Relaxed structures: Hf6TiN7

The amount of C in Hf6TiN7 was varied, by putting it in place of one N atom (site 3 of 4) in cells of 28 and 14 atoms. In each cell the atoms and the lattice relaxed.

C substituting for N (site 3 of 4) in Hf6TiN7 (I4/mmm), 7.14% C, relaxed in r2SCAN:
28
Lattice="-3.1839 3.1839 0 -3.1835 -3.1835 0 1.5918 1.5918 15.7614" pbc="T T T"
N -1.592 -1.592 0.007
Ti -3.184 0 0
Ti 0 0 0.012
N -1.592 1.592 0.003
Hf -1.592 1.592 2.135
Hf -1.592 -1.592 2.157
N -3.184 0 2.211
N 0 0 2.202
N -1.592 -1.592 4.459
Hf -3.184 0 4.487
Hf 0 0 4.46
N -1.592 1.592 4.454
Hf -1.592 -1.592 6.738
N -3.184 0 6.735
N 0 0 6.73
Hf -1.592 1.592 6.748
N -1.592 -1.592 9.012
Hf -3.184 0 8.987
Hf 0 0 9.037
N -1.592 1.592 9.019
Hf -1.592 -1.592 11.293
N -3.184 0 11.296
C 0 0 11.295
Hf -1.592 1.592 11.294
N -1.592 -1.592 13.577
Hf -3.184 0 13.634
Hf 0 0 13.585
N -1.592 1.592 13.569

C substituting for N (site 3 of 4) in Hf6TiN7 (I4/mmm), 7.14% C, relaxed in PBEsol:
28
Lattice="-3.1664 3.1664 0 -3.1663 -3.1663 0 1.5832 1.5832 15.6646" pbc="T T T"
N -1.583 -1.583 0.008
Ti -3.166 0 0
Ti 0 0 0.009
N -1.583 1.583 0.002
Hf -1.583 1.583 2.135
Hf -1.583 -1.583 2.151
N -3.166 0 2.185
N 0 0 2.179
N -1.583 -1.583 4.436
Hf 0 0 4.431
N -1.583 1.583 4.432
Hf -3.166 0 4.451
Hf -1.583 -1.583 6.698
N -3.166 0 6.694
N 0 0 6.688
Hf -1.583 1.583 6.705
Hf -3.166 0 8.942
N -1.583 -1.583 8.958
Hf 0 0 8.975
N -1.583 1.583 8.964
Hf -1.583 -1.583 11.226
N -3.166 0 11.226
C 0 0 11.225
Hf -1.583 1.583 11.226
N -1.583 -1.583 13.499
Hf -3.166 0 13.535
Hf 0 0 13.503
N -1.583 1.583 13.493

C substituting for N (site 3 of 4) in Hf6TiN7 (I4/mmm), 14.3% C, relaxed in r2SCAN:
14
Lattice="0 -3.1895 0 -3.1895 0 0 1.5948 -1.5948 -15.7898" pbc="T T T"
N 0 -3.19 -15.78
Ti -1.595 -1.595 -15.776
Hf 0 -3.19 -13.633
N -1.595 -1.595 -13.589
N 0 -3.19 -11.327
Hf -1.595 -1.595 -11.323
Hf 0 -3.19 -9.048
N -1.595 -1.595 -9.046
N 0 -3.19 -6.78
Hf -1.595 -1.595 -6.739
Hf 0 -3.19 -4.468
C -1.595 -1.595 -4.476
N 0 -3.19 -2.163
Hf -1.595 -1.595 -2.17

C substituting for N (site 3 of 4) in Hf6TiN7 (I4/mmm), 14.3% C, relaxed in PBEsol:
14
Lattice="0 -3.1716 0 -3.1716 0 0 1.5858 -1.5858 -15.6962" pbc="T T T"
N 0 -3.172 -15.686
Ti -1.586 -1.586 -15.684
Hf 0 -3.172 -13.544
N -1.586 -1.586 -13.517
N 0 -3.172 -11.256
Hf -1.586 -1.586 -11.259
Hf 0 -3.172 -8.992
N -1.586 -1.586 -8.995
N 0 -3.172 -6.734
Hf -1.586 -1.586 -6.704
Hf 0 -3.172 -4.442
C -1.586 -1.586 -4.449
Hf -1.586 -1.586 -2.159
N 0 -3.172 -2.148

C substituting for N (site 3 of 4) in Hf6TiN7 (I4/mmm), 14.3% C, relaxed in HSE06:
14
Lattice="0 -3.1852 0 -3.1852 0 0 1.5926 -1.5926 -15.7677" pbc="T T T"
N 0 -3.185 -15.759
Ti -1.593 -1.593 -15.752
Hf 0 -3.185 -13.617
N -1.593 -1.593 -13.574
N 0 -3.185 -11.314
Hf -1.593 -1.593 -11.31
Hf 0 -3.185 -9.035
N -1.593 -1.593 -9.036
N 0 -3.185 -6.767
Hf -1.593 -1.593 -6.733
Hf 0 -3.185 -4.46
C -1.593 -1.593 -4.468
N 0 -3.185 -2.154
Hf -1.593 -1.593 -2.161
